Relaxed structures: La2Ni2GaAs

In La2Ni2GaAs, every Ni atom was replaced by Co, Pd or Pt. Each began in the structure of La2Ni2GaAs, and the atoms and the lattice relaxed within its symmetry.

La2Pd2GaAs (Imm2), held on the lattice of La2Ni2GaAs, relaxed in PBEsol (VASP):
{"group": "Imm2", "cell": {"a": 4.088, "b": 4.122, "c": 14.497}, "sites": [["As", "2b", 0, 0.5, 0.5433], ["Ga", "2a", 0, 0, 0.7927], ["La", "2a", 0, 0, 0.378], ["La", "2b", 0, 0.5, 0.1186], ["Pd", "2a", 0, 0, 0.9575], ["Pd", "2b", 0, 0.5, 0.7099]]}
